Relaxed structures: AsS2

In AsS2, every As atom was replaced by P or Ti. Each began in the structure of AsS2, and the atoms and the lattice relaxed within its symmetry.

AsS2 (P-3m1), relaxed in r2SCAN+D3(BJ) (VASP):
{"group": "P-3m1", "cell": {"a": 3.429, "c": 5.876}, "sites": [["As", "1a", 0, 0, 0], ["S", "2d", "1/3", "2/3", 0.2469]]}

AsS2 (P-3m1), relaxed in LDA (Quantum ESPRESSO):
{"group": "P-3m1", "cell": {"a": 3.406, "c": 5.659}, "sites": [["As", "1a", 0, 0, 0], ["S", "2d", "1/3", "2/3", 0.2577]]}

AsS2 (P-3m1), relaxed in SCAN+rVV10 (VASP):
{"group": "P-3m1", "cell": {"a": 3.441, "c": 5.922}, "sites": [["As", "1a", 0, 0, 0], ["S", "2d", "1/3", "2/3", 0.2458]]}

AsS2 (P-3m1), relaxed in HSE06+D3(BJ) (VASP):
{"group": "P-3m1", "cell": {"a": 3.375, "c": 5.707}, "sites": [["As", "1a", 0, 0, 0], ["S", "2d", "1/3", "2/3", 0.2509]]}

PS2 (P-3m1), relaxed in LDA (Quantum ESPRESSO):
{"group": "P-3m1", "cell": {"a": 3.234, "c": 5.653}, "sites": [["P", "1a", 0, 0, 0], ["S", "2d", "1/3", "2/3", 0.2384]]}

PS2 (P-3m1), relaxed in SCAN+rVV10 (VASP):
{"group": "P-3m1", "cell": {"a": 3.261, "c": 5.836}, "sites": [["P", "1a", 0, 0, 0], ["S", "2d", "1/3", "2/3", 0.2303]]}

PS2 (P-3m1), relaxed in HSE06+D3(BJ) (VASP):
{"group": "P-3m1", "cell": {"a": 3.204, "c": 5.608}, "sites": [["P", "1a", 0, 0, 0], ["S", "2d", "1/3", "2/3", 0.2365]]}

TiS2 (P-3m1), relaxed in r2SCAN+D3(BJ) (VASP):
{"group": "P-3m1", "cell": {"a": 3.404, "c": 5.683}, "sites": [["S", "2d", "1/3", "2/3", 0.2472], ["Ti", "1a", 0, 0, 0]]}

TiS2 (P-3m1), relaxed in LDA (Quantum ESPRESSO):
{"group": "P-3m1", "cell": {"a": 3.312, "c": 5.439}, "sites": [["S", "2d", "1/3", "2/3", 0.2618], ["Ti", "1a", 0, 0, 0]]}

TiS2 (P-3m1), relaxed in SCAN+rVV10 (VASP):
{"group": "P-3m1", "cell": {"a": 3.409, "c": 5.722}, "sites": [["S", "2d", "1/3", "2/3", 0.2453], ["Ti", "1a", 0, 0, 0]]}

TiS2 (P-3m1), relaxed in HSE06+D3(BJ) (VASP):
{"group": "P-3m1", "cell": {"a": 3.344, "c": 5.471}, "sites": [["S", "2d", "1/3", "2/3", 0.257], ["Ti", "1a", 0, 0, 0]]}

PS2 (P-3m1), held on the lattice of AsS2, relaxed in r2SCAN+D3(BJ) (VASP):
{"group": "P-3m1", "cell": {"a": 3.428, "c": 5.876}, "sites": [["P", "1a", 0, 0, 0], ["S", "2d", "1/3", "2/3", 0.2243]]}

PS2 (P-3m1), held on the lattice of AsS2, relaxed in rev-vdW-DF2 (VASP):
{"group": "P-3m1", "cell": {"a": 3.46, "c": 5.829}, "sites": [["P", "1a", 0, 0, 0], ["S", "2d", "1/3", "2/3", 0.2302]]}

PS2 (P-3m1), held on the lattice of AsS2, relaxed in LDA (Quantum ESPRESSO):
{"group": "P-3m1", "cell": {"a": 3.406, "c": 5.66}, "sites": [["P", "1a", 0, 0, 0], ["S", "2d", "1/3", "2/3", 0.232]]}

PS2 (P-3m1), held on the lattice of AsS2, relaxed in r2SCAN+rVV10 (VASP):
{"group": "P-3m1", "cell": {"a": 3.436, "c": 5.909}, "sites": [["P", "1a", 0, 0, 0], ["S", "2d", "1/3", "2/3", 0.2237]]}

PS2 (P-3m1), held on the lattice of AsS2, relaxed in SCAN+rVV10 (VASP):
{"group": "P-3m1", "cell": {"a": 3.441, "c": 5.922}, "sites": [["P", "1a", 0, 0, 0], ["S", "2d", "1/3", "2/3", 0.2216]]}

PS2 (P-3m1), held on the lattice of AsS2, relaxed in HSE06+D3(BJ) (VASP):
{"group": "P-3m1", "cell": {"a": 3.375, "c": 5.714}, "sites": [["P", "1a", 0, 0, 0], ["S", "2d", "1/3", "2/3", 0.228]]}
